Relaxed structures: Na2SO4

Biaxial strain was applied to Na2SO4 in the (001) plane. Positive strain is tensile. The atoms and the rest of the lattice relaxed, so that the only stress is the imposed one.

Na2SO4 (Fddd), +1.5% biaxial strain in the (001) plane, relaxed in PBEsol (GPAW):
{"group": "Fddd", "origin": 2, "cell": {"a": 5.967, "b": 9.944, "c": 12.264}, "sites": [["Na", "16f", 0.125, 0.3123, 0.125], ["O", "32h", 0.0197, 0.2861, 0.9436], ["S", "8b", 0.125, 0.125, 0.625]]}

Na2SO4 (Fddd), +3% biaxial strain in the (001) plane, relaxed in PBEsol (GPAW):
{"group": "Fddd", "origin": 2, "cell": {"a": 6.055, "b": 10.091, "c": 12.188}, "sites": [["Na", "16f", 0.125, 0.3149, 0.125], ["O", "32h", 0.0177, 0.2872, 0.944], ["S", "8b", 0.125, 0.125, 0.625]]}

Na2SO4 (Fddd), +4.5% biaxial strain in the (001) plane, relaxed in PBEsol (GPAW):
{"group": "Fddd", "origin": 2, "cell": {"a": 6.144, "b": 10.238, "c": 12.11}, "sites": [["Na", "16f", 0.125, 0.3182, 0.125], ["O", "32h", 0.0156, 0.2883, 0.9444], ["S", "8b", 0.125, 0.125, 0.625]]}

Na2SO4 (Fddd), +4.5% biaxial strain in the (001) plane, other dimensions held, relaxed in PBEsol (GPAW):
{"group": "Fddd", "origin": 2, "cell": {"a": 6.144, "b": 10.238, "c": 12.34}, "sites": [["Na", "16f", 0.125, 0.317, 0.125], ["O", "32h", 0.0158, 0.2885, 0.9434], ["S", "8b", 0.125, 0.125, 0.625]]}
